Relaxed structures from a DFT study of Mg on B's site in BN (F-43m)

They can include metastable forms and reference structures, such as a clean host or a free molecule. Learned potentials proposed many of the starting structures, and made any amorphous part.

A periodic cell (B63MgN64, charge -1), relaxed in r2SCAN:
128
Lattice="-7.2194 0 7.2194 0 7.2194 7.2194 -7.2194 7.2194 0" pbc="T T T"
Mg -7.219 7.219 0.003
N -2.707 2.706 2.706
N -4.512 4.514 2.704
N -6.319 6.319 2.708
N -8.118 8.118 2.708
B -3.61 3.61 3.61
B -5.417 5.417 3.608
B -7.22 7.218 3.606
B -9.02 9.021 3.607
N -4.512 2.706 4.512
N -6.316 4.512 4.511
N -2.707 4.514 4.511
N -8.124 6.315 4.514
N -4.512 6.315 4.511
N -9.925 8.122 4.511
N -6.316 8.121 4.512
N -8.122 9.926 4.512
B -5.418 3.606 5.418
B -7.219 5.413 5.414
B -3.608 5.417 5.419
B -9.025 7.22 5.415
B -5.413 7.218 5.414
B -10.832 9.019 5.418
B -7.218 9.025 5.413
B -9.023 10.83 5.417
N -6.321 2.71 6.319
N -8.123 4.514 6.315
N -4.513 4.511 6.315
N -9.925 6.314 6.314
N -6.318 6.317 6.316
N -2.709 6.319 6.319
N -11.729 8.118 6.321
N -8.12 8.122 6.316
N -4.514 8.122 6.315
N -9.926 9.924 6.315
N -6.316 9.925 6.315
N -8.12 11.727 6.318
B -7.219 3.607 7.221
B -9.026 5.412 7.22
B -5.413 5.413 7.22
B -10.831 7.218 7.221
B -7.22 7.219 7.221
B -3.607 7.218 7.22
B -9.025 9.024 7.22
B -5.413 9.026 7.22
B -10.828 10.828 7.227
B -7.219 10.833 7.221
B -12.615 9.044 7.255
B -9.043 12.613 7.254
N -8.117 2.709 8.117
N -9.927 4.511 8.122
N -6.314 4.514 8.123
N -11.73 6.32 8.117
N -8.121 6.316 8.12
N -4.514 6.314 8.123
N -9.925 8.123 8.123
N -6.317 8.122 8.12
N -2.709 8.116 8.118
N -8.123 9.925 8.122
N -4.512 9.926 8.121
N -11.706 9.951 8.12
N -9.95 11.706 8.12
N -6.32 11.728 8.12
N -13.396 8.261 8.26
N -8.263 13.396 8.26
B -9.021 3.606 9.021
B -10.831 5.419 9.021
B -7.219 5.413 9.027
B -9.025 7.218 9.026
B -5.414 7.22 9.026
B -12.614 7.254 9.045
B -14.403 9.043 9.045
B -10.825 9.029 9.03
B -7.22 9.025 9.026
B -3.606 9.02 9.021
B -12.629 10.832 9.03
B -9.029 10.824 9.031
B -5.417 10.83 9.022
B -10.832 12.628 9.03
B -7.255 12.615 9.044
B -9.045 14.402 9.047
N -8.122 4.51 9.924
N -9.926 6.316 9.926
N -6.314 6.315 9.924
N -8.124 8.123 9.924
N -4.513 8.123 9.924
N -9.927 9.926 9.926
N -6.317 9.925 9.925
N -11.731 11.732 9.925
N -11.707 8.122 9.951
N -13.536 9.951 9.951
N -8.12 11.705 9.95
N -9.953 13.535 9.953
B -9.02 5.417 10.831
B -10.829 7.227 10.83
B -7.22 7.218 10.832
B -12.629 9.029 10.835
B -9.029 9.029 10.826
B -5.417 9.021 10.832
B -14.431 10.828 10.831
B -10.829 10.829 10.83
B -7.227 10.827 10.831
B -12.629 12.627 10.827
B -9.028 12.628 10.833
B -10.83 14.432 10.831
N -8.119 6.319 11.727
N -9.95 8.121 11.706
N -6.32 8.117 11.726
N -11.73 9.927 11.73
N -8.122 9.95 11.708
N -13.537 11.707 11.708
N -9.927 11.732 11.73
N -11.707 13.535 11.706
B -9.043 7.254 12.616
B -10.834 9.028 12.63
B -7.253 9.042 12.616
B -12.628 10.824 12.63
B -9.029 10.834 12.629
B -14.404 12.615 12.617
B -10.826 12.628 12.63
B -12.614 14.404 12.615
N -8.262 8.263 13.396
N -13.395 13.397 13.395
N -9.951 9.951 13.533
N -11.707 11.705 13.536
B -9.045 9.044 14.405
B -10.828 10.828 14.432
B -12.615 12.614 14.404

A periodic cell (B63MgN64, charge +1, atomic moments summing to 1.6 μB), relaxed in r2SCAN:
128
Lattice="-7.2194 0 7.2194 0 7.2194 7.2194 -7.2194 7.2194 0" pbc="T T T"
B -3.61 3.609 0.003
Mg -7.219 7.219 0.011
B -3.612 1.806 1.806
B -5.412 3.607 1.806
B -1.807 3.612 1.806
B -3.608 5.411 1.806
N -2.707 2.707 2.706
N -4.512 4.511 2.707
N -6.319 6.318 2.709
N -8.12 8.12 2.709
B -3.611 0.009 3.61
B -5.414 1.805 3.608
B -1.808 1.807 3.611
B -7.211 3.607 3.61
B -3.609 3.609 3.609
B -0.008 3.611 3.61
B -9.027 5.411 3.618
B -5.411 5.411 3.612
B -1.805 5.413 3.608
B -7.219 7.219 3.612
B -3.608 7.209 3.61
B -5.412 9.026 3.618
N -4.513 2.707 4.512
N -6.315 4.512 4.512
N -2.707 4.512 4.512
N -8.122 6.316 4.512
N -4.512 6.315 4.512
N -9.927 8.123 4.512
N -6.316 8.122 4.512
N -8.124 9.926 4.512
B -3.609 1.806 5.412
B -9.027 3.616 5.412
B -5.413 3.61 5.412
B -1.806 3.608 5.412
B -10.822 5.412 5.412
B -7.218 5.414 5.415
B -3.611 5.412 5.412
B -9.024 7.22 5.415
B -5.415 7.217 5.415
B -7.22 9.024 5.415
B -3.616 9.026 5.412
B -5.412 10.822 5.412
N -6.318 2.709 6.319
N -8.122 4.513 6.316
N -4.512 4.512 6.315
N -9.926 6.316 6.316
N -6.317 6.316 6.316
N -2.708 6.318 6.319
N -11.73 8.12 6.319
N -8.122 8.121 6.316
N -4.513 8.121 6.316
N -9.926 9.925 6.315
N -6.316 9.925 6.316
N -8.121 11.729 6.319
B -7.219 3.612 7.219
B -3.61 3.609 7.206
B -9.024 5.415 7.22
B -5.415 5.415 7.218
B -10.826 7.219 7.219
B -7.219 7.219 7.219
B -3.612 7.219 7.219
B -9.023 9.023 7.218
B -5.415 9.023 7.22
B -12.607 9.051 7.225
B -7.219 10.825 7.219
B -9.051 12.606 7.225
N -8.119 2.71 8.12
N -9.926 4.512 8.123
N -6.316 4.513 8.122
N -11.729 6.319 8.12
N -8.121 6.317 8.121
N -4.513 6.316 8.122
N -9.925 8.122 8.122
N -6.317 8.121 8.121
N -2.709 8.119 8.12
N -8.122 9.925 8.122
N -4.513 9.925 8.123
N -11.706 9.952 8.131
N -9.952 11.705 8.131
N -6.32 11.727 8.12
N -13.372 8.286 8.288
N -8.286 13.371 8.288
B -5.413 3.619 9.026
B -7.22 5.415 9.024
B -3.62 5.412 9.026
B -9.023 7.218 9.024
B -5.416 7.22 9.024
B -10.819 9.025 9.026
B -7.218 9.022 9.024
B -9.026 10.818 9.026
B -12.604 7.227 9.05
B -14.428 9.054 9.051
B -7.23 12.603 9.051
B -9.054 14.429 9.05
N -8.123 4.512 9.926
N -9.925 6.315 9.925
N -6.316 6.316 9.925
N -8.122 8.122 9.925
N -4.513 8.122 9.926
N -9.927 9.927 9.928
N -6.316 9.925 9.926
N -11.731 11.73 9.928
N -11.704 8.129 9.953
N -13.529 9.953 9.953
N -8.129 11.704 9.953
N -9.954 13.528 9.953
B -5.413 5.413 10.821
B -7.219 7.219 10.826
B -9.025 9.025 10.821
B -10.829 10.828 10.828
N -8.119 6.318 11.729
N -9.95 8.127 11.707
N -6.319 8.12 11.729
N -11.73 9.927 11.732
N -8.127 9.951 11.706
N -13.531 11.706 11.706
N -9.928 11.73 11.732
N -11.708 13.53 11.707
B -9.048 7.234 12.607
B -7.237 9.048 12.606
B -14.421 12.608 12.606
B -12.61 14.424 12.607
N -8.276 8.276 13.385
N -13.382 13.38 13.385
N -9.952 9.952 13.533
N -11.706 11.705 13.533
B -9.053 9.052 14.418
B -12.605 12.605 14.418

A periodic cell (B63MgN64, charge +3), relaxed in r2SCAN:
128
Lattice="-7.2194 0 7.2194 0 7.2194 7.2194 -7.2194 7.2194 0" pbc="T T T"
B -3.609 3.609 0.005
Mg -7.22 7.219 0.006
B -3.612 1.809 1.805
B -5.409 3.605 1.806
B -1.81 3.611 1.805
B -3.606 5.41 1.804
N -2.708 2.707 2.709
N -4.511 4.512 2.708
N -6.317 6.317 2.709
N -8.12 8.119 2.71
B -3.612 0.019 3.607
B -5.411 1.808 3.606
B -1.81 1.811 3.609
B -7.204 3.607 3.607
B -3.61 3.609 3.608
B -0.016 3.611 3.608
B -9.024 5.414 3.616
B -5.409 5.408 3.61
B -1.807 5.41 3.605
B -7.219 7.218 3.609
B -3.609 7.2 3.607
B -5.415 9.024 3.616
N -4.512 2.706 4.515
N -6.315 4.512 4.513
N -2.708 4.512 4.514
N -8.123 6.317 4.514
N -4.511 6.314 4.513
N -9.927 8.123 4.513
N -6.316 8.121 4.514
N -8.124 9.926 4.514
B -3.607 1.808 5.409
B -9.025 3.618 5.41
B -5.41 3.612 5.408
B -1.809 3.607 5.408
B -10.821 5.414 5.412
B -7.217 5.415 5.412
B -3.612 5.409 5.41
B -9.024 7.222 5.412
B -5.414 7.216 5.412
B -7.221 9.023 5.411
B -3.618 9.023 5.411
B -5.414 10.819 5.41
N -6.318 2.711 6.322
N -8.122 4.513 6.318
N -4.512 4.511 6.319
N -9.926 6.316 6.318
N -6.317 6.317 6.318
N -2.709 6.317 6.322
N -11.729 8.12 6.323
N -8.121 8.121 6.319
N -4.513 8.121 6.319
N -9.927 9.926 6.317
N -6.317 9.925 6.319
N -8.121 11.727 6.322
B -7.219 3.615 7.218
B -3.609 3.609 7.2
B -9.024 5.415 7.218
B -5.416 5.416 7.215
B -10.823 7.22 7.218
B -7.22 7.219 7.216
B -3.615 7.218 7.218
B -12.609 9.049 7.223
B -9.023 9.022 7.215
B -5.415 9.023 7.218
B -7.219 10.824 7.218
B -9.049 12.608 7.222
N -8.119 2.71 8.122
N -9.926 4.511 8.127
N -6.316 4.514 8.125
N -11.729 6.319 8.122
N -8.122 6.316 8.124
N -4.514 6.316 8.125
N -9.925 8.121 8.125
N -6.317 8.122 8.124
N -2.71 8.118 8.122
N -8.122 9.924 8.124
N -4.512 9.926 8.126
N -11.706 9.953 8.137
N -9.952 11.705 8.138
N -6.319 11.727 8.124
N -13.378 8.28 8.284
N -8.28 13.376 8.284
B -7.215 1.829 9.045
B -5.414 3.621 9.022
B -7.222 5.416 9.021
B -3.621 5.414 9.021
B -12.61 7.221 9.044
B -9.022 7.215 9.021
B -5.417 7.222 9.021
B -1.829 7.217 9.044
B -10.818 9.024 9.021
B -7.217 9.021 9.021
B -9.024 10.816 9.022
B -7.224 12.609 9.044
N -8.123 4.511 9.928
N -9.926 6.315 9.93
N -6.316 6.316 9.929
N -8.123 8.121 9.929
N -4.512 8.123 9.929
N -9.927 9.926 9.931
N -6.316 9.925 9.929
N -11.731 11.731 9.931
N -11.703 8.135 9.956
N -13.525 9.954 9.955
N -8.133 11.703 9.954
N -9.955 13.522 9.956
B -5.416 5.415 10.816
B -7.219 7.219 10.821
B -9.022 9.023 10.816
B -10.829 10.829 10.823
N -8.12 6.318 11.733
N -9.949 8.133 11.71
N -6.319 8.12 11.732
N -11.729 9.927 11.734
N -8.131 9.952 11.71
N -13.527 11.705 11.71
N -9.928 11.73 11.734
N -11.709 13.524 11.711
B -9.046 7.222 12.609
B -5.393 7.217 12.609
B -7.227 9.046 12.608
B -14.432 12.61 12.608
N -8.276 8.277 13.386
N -13.381 13.379 13.385
N -9.953 9.953 13.533
N -11.706 11.704 13.533
B -9.052 9.05 14.422
B -12.607 12.607 14.423

A periodic cell (B63MgN64, atomic moments summing to 0.8 μB), relaxed in r2SCAN:
128
Lattice="-7.2194 0 7.2194 0 7.2194 7.2194 -7.2194 7.2194 0" pbc="T T T"
Mg -7.217 7.219 0.016
B -3.61 1.804 1.804
B -5.414 3.609 1.804
N -2.705 2.707 2.706
N -4.512 4.513 2.706
N -6.317 6.319 2.708
N -8.119 8.12 2.709
B -1.805 1.807 3.612
B -3.609 3.609 3.609
B -9.029 5.409 3.62
B -5.413 5.412 3.612
B -7.218 7.219 3.611
B -5.409 9.029 3.619
N -4.511 2.706 4.513
N -6.316 4.511 4.513
N -2.706 4.513 4.512
N -8.122 6.317 4.513
N -4.511 6.315 4.512
N -9.926 8.122 4.512
N -6.316 8.122 4.513
N -8.121 9.928 4.512
B -5.415 3.608 5.414
B -1.802 3.611 5.414
B -10.824 5.411 5.412
B -7.218 5.413 5.416
B -3.606 5.417 5.415
B -9.025 7.22 5.417
B -5.412 7.219 5.416
B -10.829 9.021 5.415
B -7.219 9.025 5.416
N -6.318 2.708 6.318
N -8.121 4.512 6.316
N -4.51 4.512 6.316
N -9.925 6.316 6.317
N -6.316 6.317 6.316
N -2.707 6.32 6.32
N -11.731 8.119 6.319
N -8.12 8.122 6.317
N -4.512 8.122 6.317
N -9.927 9.927 6.315
N -6.316 9.926 6.316
N -8.118 11.729 6.319
B -7.218 3.609 7.221
B -3.607 3.611 7.211
B -9.023 5.413 7.221
B -5.412 5.416 7.22
B -10.83 7.219 7.221
B -7.218 7.219 7.221
B -3.607 7.221 7.221
B -12.613 9.044 7.225
B -9.024 9.024 7.22
B -5.412 9.026 7.221
B -7.217 10.83 7.222
B -9.04 12.615 7.225
N -8.117 2.709 8.119
N -9.925 4.511 8.122
N -6.314 4.515 8.121
N -11.73 6.319 8.12
N -8.12 6.317 8.121
N -4.511 6.317 8.123
N -9.924 8.122 8.122
N -6.316 8.122 8.12
N -2.707 8.119 8.121
N -8.122 9.925 8.121
N -4.511 9.927 8.123
N -11.707 9.951 8.131
N -9.947 11.709 8.131
N -6.318 11.731 8.12
N -13.381 8.277 8.281
N -8.273 13.382 8.281
B -9.022 3.611 9.024
B -5.412 3.621 9.029
B -10.827 5.415 9.023
B -7.219 5.415 9.027
B -3.618 5.413 9.029
B -12.603 7.238 9.049
B -9.022 7.218 9.027
B -5.414 7.222 9.026
B -10.819 9.025 9.027
B -7.217 9.025 9.026
B -9.025 10.817 9.029
B -9.052 14.419 9.049
B -14.418 9.055 9.05
B -7.239 12.602 9.051
N -8.121 4.513 9.927
N -9.926 6.316 9.927
N -6.314 6.317 9.924
N -8.121 8.123 9.924
N -4.51 8.122 9.927
N -9.927 9.925 9.928
N -6.315 9.927 9.927
N -11.73 11.731 9.928
N -11.704 8.127 9.954
N -13.53 9.954 9.954
N -8.127 11.705 9.953
N -9.951 13.531 9.953
B -9.02 5.418 10.832
B -10.825 7.221 10.832
B -7.218 7.221 10.831
B -9.026 9.027 10.824
B -5.416 9.021 10.83
B -14.435 10.833 10.832
B -10.828 10.829 10.83
B -7.222 10.827 10.831
B -12.631 12.631 10.825
B -10.83 14.436 10.832
N -8.116 6.321 11.729
N -9.949 8.124 11.708
N -6.318 8.119 11.73
N -11.729 9.927 11.731
N -8.122 9.95 11.707
N -13.534 11.709 11.709
N -9.927 11.731 11.733
N -11.707 13.534 11.707
B -9.04 7.253 12.612
B -10.833 9.028 12.631
B -7.254 9.042 12.61
B -12.629 10.824 12.63
B -9.028 10.833 12.631
B -14.403 12.617 12.612
B -12.616 14.404 12.611
N -8.257 8.259 13.403
N -13.4 13.401 13.405
N -9.95 9.951 13.536
N -11.706 11.706 13.535
B -9.046 9.045 14.402
B -10.828 10.829 14.432
B -12.61 12.611 14.401

A periodic cell (B63MgN64, charge +2, atomic moments summing to 0.8 μB), relaxed in r2SCAN:
128
Lattice="-7.2194 0 7.2194 0 7.2194 7.2194 -7.2194 7.2194 0" pbc="T T T"
Mg -7.218 7.216 0.01
B -1.807 3.61 1.802
B -3.607 5.409 1.801
N -2.705 2.703 2.706
N -4.511 4.509 2.705
N -6.318 6.317 2.708
N -8.118 8.117 2.708
B -3.61 0.006 3.606
B -1.806 1.806 3.608
B -7.211 3.606 3.607
B -3.608 3.607 3.604
B -0.006 3.608 3.606
B -5.41 5.408 3.606
B -7.219 7.216 3.608
B -3.608 7.206 3.607
B -5.41 9.025 3.615
N -4.51 2.704 4.511
N -6.314 4.51 4.511
N -2.706 4.509 4.511
N -8.122 6.313 4.512
N -4.511 6.312 4.512
N -9.926 8.119 4.511
N -6.315 8.119 4.511
N -8.121 9.924 4.511
B -3.607 1.803 5.407
B -5.412 3.607 5.406
B -1.806 3.605 5.407
B -7.217 5.411 5.41
B -3.609 5.409 5.407
B -9.024 7.218 5.411
B -5.413 7.215 5.41
B -7.22 9.021 5.41
B -3.615 9.023 5.408
N -6.316 2.707 6.318
N -8.121 4.51 6.316
N -4.511 4.508 6.314
N -9.926 6.314 6.316
N -6.315 6.313 6.316
N -2.708 6.314 6.318
N -11.73 8.118 6.318
N -8.121 8.118 6.316
N -4.511 8.119 6.316
N -9.927 9.924 6.315
N -6.316 9.923 6.315
N -8.12 11.726 6.317
B -5.391 1.825 7.215
B -7.219 3.61 7.215
B -3.609 3.608 7.197
B -9.023 5.412 7.215
B -5.414 5.412 7.214
B -1.826 5.388 7.214
B -10.824 7.217 7.215
B -7.218 7.216 7.214
B -3.611 7.216 7.215
B -9.022 9.02 7.214
B -5.414 9.021 7.215
B -7.218 10.823 7.215
N -8.119 2.708 8.12
N -9.926 4.51 8.122
N -6.314 4.51 8.122
N -11.729 6.316 8.119
N -8.121 6.314 8.121
N -4.511 6.313 8.122
N -9.925 8.121 8.123
N -6.316 8.118 8.121
N -2.708 8.116 8.12
N -11.706 9.948 8.132
N -8.123 9.923 8.122
N -4.512 9.923 8.122
N -9.949 11.705 8.133
N -6.319 11.726 8.12
N -13.375 8.278 8.282
N -8.28 13.373 8.281
B -5.412 3.618 9.022
B -7.22 5.413 9.019
B -3.62 5.41 9.021
B -12.604 7.224 9.043
B -9.021 7.215 9.02
B -5.415 7.218 9.02
B -10.818 9.023 9.021
B -7.217 9.02 9.019
B -3.611 9.024 9.021
B -14.427 9.051 9.042
B -9.025 10.815 9.022
B -5.411 10.823 9.021
B -7.229 12.602 9.043
B -9.051 14.428 9.042
N -8.121 4.51 9.926
N -9.925 6.314 9.926
N -6.315 6.313 9.926
N -8.122 8.12 9.926
N -4.511 8.119 9.926
N -9.926 9.923 9.928
N -6.316 9.923 9.927
N -11.73 11.728 9.928
N -11.703 8.128 9.953
N -13.526 9.95 9.952
N -8.13 11.702 9.953
N -9.952 13.523 9.952
B -9.024 5.41 10.822
B -5.412 5.41 10.817
B -7.219 7.216 10.822
B -9.024 9.022 10.818
B -5.413 9.022 10.823
B -10.828 10.826 10.823
B -9.026 12.628 10.833
N -8.118 6.315 11.73
N -9.948 8.124 11.71
N -6.319 8.117 11.729
N -11.728 9.925 11.732
N -8.125 9.947 11.709
N -13.53 11.704 11.708
N -9.926 11.727 11.732
N -11.708 13.527 11.709
B -9.044 7.231 12.605
B -7.236 9.043 12.604
B -12.629 10.819 12.626
B -9.026 10.833 12.627
B -14.42 12.608 12.604
B -10.821 12.628 12.627
B -12.612 14.422 12.604
N -8.267 8.266 13.392
N -13.389 13.386 13.392
N -9.949 9.948 13.534
N -11.706 11.703 13.534
B -9.05 9.047 14.412
B -10.827 10.825 14.434
B -12.606 12.603 14.411

A periodic cell (B63MgN64, charge +2, atomic moments summing to 2.4 μB), relaxed in r2SCAN:
128
Lattice="-7.2194 0 7.2194 0 7.2194 7.2194 -7.2194 7.2194 0" pbc="T T T"
B -3.61 3.609 0.003
Mg -7.219 7.219 0.008
B -3.612 1.808 1.804
B -1.808 3.613 1.804
B -3.608 5.41 1.804
N -2.706 2.708 2.709
N -4.513 4.51 2.71
N -6.32 6.317 2.709
N -8.119 8.121 2.709
B -3.612 0.01 3.61
B -5.412 1.805 3.606
B -1.809 1.807 3.61
B -7.208 3.607 3.609
B -3.609 3.609 3.608
B -0.011 3.612 3.609
B -9.025 5.409 3.619
B -5.41 5.411 3.61
B -1.807 5.413 3.606
B -7.219 7.219 3.614
B -3.607 7.208 3.61
B -5.413 9.028 3.619
N -4.512 2.707 4.514
N -6.316 4.511 4.514
N -2.707 4.512 4.514
N -8.122 6.315 4.513
N -4.514 6.314 4.513
N -9.925 8.124 4.513
N -6.316 8.123 4.513
N -8.123 9.927 4.514
B -3.609 1.806 5.411
B -9.025 3.616 5.411
B -5.411 3.613 5.411
B -1.808 3.605 5.411
B -7.216 5.415 5.413
B -3.61 5.413 5.411
B -9.024 7.218 5.412
B -5.414 7.219 5.412
B -7.223 9.023 5.413
B -3.617 9.029 5.411
B -5.413 10.822 5.412
N -6.319 2.709 6.319
N -8.123 4.512 6.317
N -4.512 4.513 6.316
N -9.925 6.316 6.317
N -6.317 6.316 6.318
N -2.709 6.319 6.32
N -11.73 8.119 6.32
N -8.121 8.121 6.318
N -4.514 8.122 6.317
N -9.926 9.924 6.316
N -6.316 9.925 6.317
N -8.12 11.729 6.319
B -7.217 3.615 7.218
B -3.61 3.609 7.207
B -9.023 5.414 7.217
B -5.414 5.416 7.215
B -10.826 7.218 7.216
B -7.219 7.219 7.215
B -3.613 7.22 7.216
B -9.025 9.021 7.215
B -5.416 9.023 7.218
B -12.605 9.053 7.224
B -7.222 10.822 7.218
B -9.053 12.604 7.224
N -8.121 2.712 8.121
N -9.926 4.512 8.125
N -6.317 4.514 8.124
N -11.728 6.318 8.12
N -8.122 6.317 8.123
N -4.514 6.317 8.124
N -9.925 8.121 8.124
N -6.317 8.121 8.123
N -2.71 8.12 8.12
N -8.121 9.924 8.124
N -4.512 9.925 8.125
N -11.706 9.952 8.132
N -9.952 11.704 8.132
N -6.318 11.726 8.121
N -13.371 8.289 8.29
N -8.286 13.368 8.29
B -5.413 3.621 9.027
B -7.221 5.416 9.021
B -3.62 5.412 9.025
B -9.023 7.218 9.021
B -5.415 7.22 9.021
B -10.818 9.026 9.025
B -7.218 9.022 9.021
B -9.026 10.817 9.027
B -5.411 10.825 9.023
B -12.605 7.219 9.051
B -1.834 7.218 9.052
B -14.431 9.058 9.054
B -7.227 12.599 9.054
N -8.124 4.512 9.928
N -9.927 6.314 9.927
N -6.317 6.317 9.928
N -8.121 8.121 9.927
N -4.511 8.123 9.927
N -9.926 9.925 9.928
N -6.314 9.925 9.929
N -11.731 11.732 9.928
N -11.709 8.131 9.95
N -13.53 9.955 9.954
N -8.127 11.702 9.954
N -9.949 13.526 9.951
B -5.415 5.412 10.82
B -7.22 7.219 10.825
B -9.024 9.025 10.82
B -10.829 10.828 10.827
N -8.121 6.318 11.731
N -9.955 8.129 11.705
N -6.317 8.119 11.73
N -11.731 9.928 11.732
N -8.128 9.949 11.71
N -13.53 11.708 11.71
N -9.927 11.729 11.732
N -11.704 13.528 11.705
B -9.047 7.232 12.606
B -7.229 9.049 12.606
B -14.429 12.607 12.606
B -10.821 12.628 12.63
B -12.611 14.426 12.606
N -8.28 8.28 13.382
N -13.378 13.376 13.382
N -9.953 9.953 13.533
N -11.704 11.705 13.533
B -9.052 9.056 14.42
B -12.606 12.601 14.421
